Relaxed structures: PtNi3GeSi

In PtNi3GeSi, every Ge atom was replaced by Ti, Sn, Hf or Pb. Each began in the structure of PtNi3GeSi, and the atoms and the lattice relaxed within its symmetry.

PtNi3GeSi (P3m1), relaxed in TPSS (VASP):
{"group": "P3m1", "cell": {"a": 3.975, "c": 10.926}, "sites": [["Ge", "1a", 0, 0, 0.3946], ["Ge", "1c", "2/3", "1/3", 0.1756], ["Ni", "1a", 0, 0, 0.6202], ["Ni", "1b", "1/3", "2/3", 0.2668], ["Ni", "1b", "1/3", "2/3", 0.5032], ["Ni", "1b", "1/3", "2/3", 0.7238], ["Ni", "1b", "1/3", "2/3", 0.9725], ["Ni", "1c", "2/3", "1/3", 0.3953], ["Pt", "1a", 0, 0, 0.1038], ["Pt", "1c", "2/3", "1/3", 0.8428], ["Si", "1a", 0, 0, 0.8842], ["Si", "1c", "2/3", "1/3", 0.6172]]}

PtNi3PbSi (P3m1), unstable to distortion according to a learned potential, relaxed in TPSS (VASP):
{"group": "P3m1", "cell": {"a": 4.104, "c": 11.722}, "sites": [["Ni", "1a", 0, 0, 0.631], ["Ni", "1b", "1/3", "2/3", 0.2936], ["Ni", "1b", "1/3", "2/3", 0.5282], ["Ni", "1b", "1/3", "2/3", 0.7334], ["Ni", "1b", "1/3", "2/3", 0.9528], ["Ni", "1c", "2/3", "1/3", 0.4515], ["Pb", "1a", 0, 0, 0.3834], ["Pb", "1c", "2/3", "1/3", 0.1629], ["Pt", "1a", 0, 0, 0.0386], ["Pt", "1c", "2/3", "1/3", 0.8506], ["Si", "1a", 0, 0, 0.8336], ["Si", "1c", "2/3", "1/3", 0.6405]]}

PtNi3PbSi (P3m1), held on the lattice of PtNi3GeSi, relaxed in PBEsol (VASP):
{"group": "P3m1", "cell": {"a": 3.936, "c": 11.175}, "sites": [["Ni", "1a", 0, 0, 0.6245], ["Ni", "1b", "1/3", "2/3", 0.2846], ["Ni", "1b", "1/3", "2/3", 0.5255], ["Ni", "1b", "1/3", "2/3", 0.7366], ["Ni", "1b", "1/3", "2/3", 0.9638], ["Ni", "1c", "2/3", "1/3", 0.4463], ["Pb", "1a", 0, 0, 0.378], ["Pb", "1c", "2/3", "1/3", 0.1661], ["Pt", "1a", 0, 0, 0.0443], ["Pt", "1c", "2/3", "1/3", 0.8611], ["Si", "1a", 0, 0, 0.8279], ["Si", "1c", "2/3", "1/3", 0.6412]]}
